Relaxed structures: Mg2HgZnO4

In Mg2HgZnO4, every O atom was replaced by S or Se. Each began in the structure of Mg2HgZnO4, and the atoms and the lattice relaxed within its symmetry.

Mg2HgZnO4 (P4mm), relaxed in vdW-DF-cx (SIESTA) (doubtful: it relaxed to a cell whose proportions differ from the given one's by over 8%):
{"group": "P4mm", "cell": {"a": 3.066, "c": 9.605}, "sites": [["Hg", "1b", 0.5, 0.5, 0.7693], ["Mg", "1a", 0, 0, 0.4881], ["Mg", "1b", 0.5, 0.5, 0.2584], ["O", "1a", 0, 0, 0.2473], ["O", "1a", 0, 0, 0.7053], ["O", "1b", 0.5, 0.5, 0.0243], ["O", "1b", 0.5, 0.5, 0.4692], ["Zn", "1a", 0, 0, 0.0382]]}

Mg2HgZnS4 (P4mm), unstable to distortion according to a learned potential, relaxed in r2SCAN (our DFT code) (doubtful: it relaxed to a cell whose proportions differ from the given one's by over 8%):
{"group": "P4mm", "cell": {"a": 3.602, "c": 11.902}, "sites": [["Hg", "1b", 0.5, 0.5, 0.7761], ["Mg", "1a", 0, 0, 0.5071], ["Mg", "1b", 0.5, 0.5, 0.2608], ["S", "1a", 0, 0, 0.2315], ["S", "1a", 0, 0, 0.7196], ["S", "1b", 0.5, 0.5, 0.4692], ["S", "1b", 0.5, 0.5, 0.9996], ["Zn", "1a", 0, 0, 0.0361]]}

Mg2HgZnSe4 (P4mm), unstable to distortion according to a learned potential, relaxed in r2SCAN (our DFT code):
{"group": "P4mm", "cell": {"a": 3.759, "c": 12.692}, "sites": [["Hg", "1b", 0.5, 0.5, 0.7795], ["Mg", "1a", 0, 0, 0.5121], ["Mg", "1b", 0.5, 0.5, 0.2641], ["Se", "1a", 0, 0, 0.2274], ["Se", "1a", 0, 0, 0.7194], ["Se", "1b", 0.5, 0.5, 0.4686], ["Se", "1b", 0.5, 0.5, 0.9944], ["Zn", "1a", 0, 0, 0.0346]]}

Mg2HgZnSe4 (P4mm), unstable to distortion according to a learned potential, relaxed in vdW-DF-cx (SIESTA) (doubtful: it relaxed to a cell whose proportions differ from the given one's by over 8%):
{"group": "P4mm", "cell": {"a": 3.886, "c": 11.11}, "sites": [["Hg", "1b", 0.5, 0.5, 0.7504], ["Mg", "1a", 0, 0, 0.5004], ["Mg", "1b", 0.5, 0.5, 0.246], ["Se", "1a", 0, 0, 0.2445], ["Se", "1a", 0, 0, 0.7564], ["Se", "1b", 0.5, 0.5, 0.0037], ["Se", "1b", 0.5, 0.5, 0.4912], ["Zn", "1a", 0, 0, 0.0074]]}
